Relaxed structures: Cd2Hg2STe3

Films of Cd2Hg2STe3 with (010) faces were cut to different thicknesses. Each has the bulk's composition, and bare surfaces. Indices refer to the conventional cell of the ordered crystal (Cm). The in-plane lattice was held at the bulk's, and all atoms relaxed.

The (010) surface of Cd2Hg2STe3 (Cm), 4.5 Å film, relaxed in r2SCAN:
16
Lattice="7.8423 -0.0018 0 -2.6875 14.7482 0 0 0 15.2447" pbc="T T F"
Te 4.095 8.455 6.054
Te 1.363 12.208 6.149
Te 6.706 4.641 6.171
S 1.536 1.058 6.691
Hg 6.405 7.257 7.095
Cd 3.639 10.98 7.186
Cd 1.075 3.417 7.364
Hg 1.009 14.657 7.416
Hg 2.353 7.282 7.828
Cd -0.269 10.791 7.881
Cd 4.983 3.606 8.058
Hg 5.062 14.631 8.149
S 0.192 8.432 8.554
Te 2.707 4.833 9.095
Te 5.362 12.015 9.073
Te 5.439 1.081 9.191

The (010) surface of Cd2Hg2STe3 (Cm), 4.5 Å film, relaxed in PBEsol:
16
Lattice="7.7642 0 0 -2.6574 14.6075 0 0 0 15.2447" pbc="T T F"
Te 4.049 8.37 6.074
Te 6.648 4.602 6.174
Te 1.358 12.086 6.157
S 1.509 1.044 6.666
Hg 6.344 7.192 7.104
Cd 3.616 10.877 7.195
Cd 1.076 3.384 7.361
Hg 0.986 14.526 7.399
Hg 2.315 7.222 7.846
Cd -0.253 10.688 7.884
Cd 4.945 3.573 8.049
Hg 5.015 14.496 8.141
S 0.18 8.348 8.578
Te 2.687 4.782 9.087
Te 5.319 11.906 9.071
Te 5.378 1.067 9.17

The (010) surface of Cd2Hg2STe3 (Cm), 6.7 Å film, relaxed in r2SCAN:
24
Lattice="7.8423 -0.0018 0 -2.6875 14.7482 0 0 0 17.4891" pbc="T T F"
Te 6.618 4.63 6.236
Te 3.966 8.307 6.243
Te 1.093 11.901 6.23
S 1.331 0.974 6.521
Cd 3.608 10.982 6.91
Cd 1.161 3.412 6.951
Hg 6.447 7.279 7.046
Hg 0.811 14.537 6.969
Hg 0.238 0.311 8.745
Te 5.317 1.036 8.745
Cd 5.494 3.893 8.745
Te 2.787 4.781 8.745
Hg 2.823 7.711 8.745
S 0.173 8.384 8.745
Cd 0.1 10.961 8.745
Te 5.328 12.147 8.745
Hg 6.447 7.279 10.443
Cd 1.161 3.412 10.538
Hg 0.811 14.537 10.52
Cd 3.608 10.982 10.579
S 1.331 0.974 10.968
Te 3.966 8.307 11.246
Te 6.618 4.63 11.253
Te 1.093 11.901 11.259

The (010) surface of Cd2Hg2STe3 (Cm), 6.7 Å film, relaxed in PBEsol:
24
Lattice="7.7642 0 0 -2.6574 14.6075 0 0 0 17.4891" pbc="T T F"
Te 1.087 11.798 6.25
Te 6.549 4.59 6.253
Te 3.919 8.218 6.27
S 1.311 0.954 6.53
Cd 3.571 10.869 6.942
Cd 1.142 3.37 6.981
Hg 0.816 14.418 6.995
Hg 6.382 7.218 7.071
Hg 0.245 0.288 8.745
Te 5.28 1.042 8.745
Cd 5.454 3.87 8.745
Te 2.767 4.733 8.745
Hg 2.753 7.619 8.745
S 0.177 8.313 8.745
Cd 0.128 10.874 8.745
Te 5.293 12.03 8.745
Hg 6.382 7.218 10.418
Cd 1.142 3.37 10.508
Cd 3.571 10.869 10.547
Hg 0.816 14.418 10.494
S 1.311 0.954 10.959
Te 6.549 4.59 11.236
Te 3.919 8.218 11.219
Te 1.087 11.798 11.24

The (010) surface of Cd2Hg2STe3 (Cm), 9.0 Å film, relaxed in r2SCAN:
32
Lattice="7.8423 -0.0018 0 -2.6875 14.7482 0 0 0 19.7335" pbc="T T F"
Te 6.659 4.711 6.119
Te 1.182 11.977 6.129
Te 4.017 8.304 6.177
S 1.446 0.969 6.519
Cd 1.05 3.359 7.085
Cd 3.577 10.92 7.051
Hg 6.419 7.27 7.229
Hg 0.927 14.529 7.161
Hg 2.414 7.517 8.29
Hg 0.028 0.085 8.361
Cd 5.321 3.843 8.406
Cd 0.075 10.912 8.487
Te 5.312 1.052 8.937
Te 2.671 4.71 8.881
S 0.083 8.385 8.892
Te 5.321 12.054 8.878
S 1.427 1.011 10.842
Te 3.968 8.426 10.797
Te 6.664 4.68 10.855
Te 1.327 12.084 10.852
Cd 1.419 3.538 11.247
Cd 3.977 11.217 11.328
Hg 3.758 0.143 11.443
Hg -1.316 7.459 11.373
Hg 5.075 14.644 12.504
Hg 2.271 7.155 12.572
Cd -0.293 10.733 12.649
Cd 4.921 3.546 12.683
S 0.102 8.343 13.214
Te 5.361 0.93 13.557
Te 2.526 4.603 13.605
Te 5.315 12.085 13.614

The (010) surface of Cd2Hg2STe3 (Cm), 9.0 Å film, relaxed in PBEsol:
32
Lattice="7.7642 0 0 -2.6574 14.6075 0 0 0 19.7335" pbc="T T F"
Te 6.583 4.661 6.132
Te 3.945 8.227 6.24
Te 1.164 11.844 6.16
S 1.378 0.948 6.567
Cd 1.033 3.331 7.11
Cd 3.541 10.828 7.101
Hg 0.876 14.393 7.137
Hg 6.338 7.197 7.227
Cd 5.275 3.808 8.415
Hg 2.465 7.467 8.448
Cd 0.084 10.811 8.516
Hg 0.121 0.114 8.553
Te 5.258 1.035 8.888
Te 2.649 4.66 8.892
S 0.076 8.295 8.885
Te 5.279 11.937 8.916
S 1.405 0.991 10.848
Te 6.607 4.633 10.818
Te 3.929 8.339 10.845
Te 1.321 11.963 10.842
Cd 1.412 3.507 11.217
Hg -1.207 7.418 11.18
Hg 3.793 0.163 11.286
Cd 3.946 11.112 11.318
Hg 5.009 14.501 12.507
Cd 4.87 3.524 12.632
Hg 2.205 7.09 12.596
Cd -0.296 10.635 12.623
S 0.049 8.251 13.166
Te 5.274 0.923 13.494
Te 2.493 4.54 13.573
Te 5.255 11.965 13.602

The (010) surface of Cd2Hg2STe3 (Cm), 11.2 Å film, relaxed in r2SCAN:
40
Lattice="7.8423 -0.0018 0 -2.6875 14.7482 0 0 0 21.9779" pbc="T T F"
Te 1.077 11.872 6.143
Te 6.58 4.669 6.156
Te 3.975 8.279 6.223
S 1.289 0.913 6.585
Cd 3.545 10.93 6.942
Cd 1.023 3.342 6.98
Hg 0.769 14.463 7.008
Hg 6.407 7.251 7.184
Cd 5.357 3.844 8.552
Hg 2.617 7.575 8.563
Cd 0.044 10.911 8.604
Te 5.28 1.005 8.712
Te 2.679 4.701 8.72
Te 5.298 12.096 8.719
Hg 0.179 0.21 8.772
S 0.108 8.359 8.848
Hg 3.831 0.114 10.989
S 1.362 0.988 10.989
Cd 1.455 3.548 10.989
Te 6.654 4.632 10.989
Hg -1.162 7.464 10.989
Te 3.96 8.356 10.989
Cd 3.913 11.185 10.989
Te 1.211 11.993 10.989
S 0.108 8.359 13.13
Hg 0.179 0.21 13.206
Te 5.28 1.005 13.266
Te 2.679 4.701 13.257
Te 5.298 12.096 13.259
Cd 5.357 3.844 13.426
Hg 2.617 7.575 13.415
Cd 0.044 10.911 13.374
Hg 6.407 7.251 14.794
Cd 1.023 3.342 14.998
Cd 3.545 10.93 15.036
Hg 0.769 14.463 14.97
S 1.289 0.913 15.393
Te 6.58 4.669 15.822
Te 3.975 8.279 15.755
Te 1.077 11.872 15.835

The (010) surface of Cd2Hg2STe3 (Cm), 11.2 Å film, relaxed in PBEsol:
40
Lattice="7.7642 0 0 -2.6574 14.6075 0 0 0 21.9779" pbc="T T F"
Te 6.511 4.628 6.198
Te 1.071 11.77 6.188
Te 3.928 8.191 6.273
S 1.269 0.898 6.611
Cd 1.008 3.305 7.027
Cd 3.509 10.82 6.992
Hg 0.775 14.349 7.052
Hg 6.342 7.188 7.226
Cd 5.311 3.813 8.579
Hg 2.58 7.493 8.601
Cd 0.059 10.814 8.625
Te 5.235 1.005 8.746
Te 2.655 4.654 8.749
Te 5.257 11.978 8.747
Hg 0.181 0.198 8.788
S 0.111 8.282 8.871
Hg 3.78 0.115 10.989
S 1.342 0.969 10.989
Cd 1.435 3.505 10.989
Te 6.59 4.594 10.989
Hg -1.14 7.403 10.989
Te 3.923 8.273 10.989
Cd 3.876 11.074 10.989
Te 1.202 11.883 10.989
S 0.111 8.282 13.107
Hg 0.181 0.198 13.19
Te 5.235 1.005 13.232
Te 2.655 4.654 13.229
Te 5.257 11.978 13.231
Cd 5.311 3.813 13.399
Hg 2.58 7.493 13.376
Cd 0.059 10.814 13.353
Hg 6.342 7.188 14.752
Hg 0.775 14.349 14.926
Cd 1.008 3.305 14.951
Cd 3.509 10.82 14.985
S 1.269 0.898 15.367
Te 3.928 8.191 15.705
Te 6.511 4.628 15.779
Te 1.071 11.77 15.79
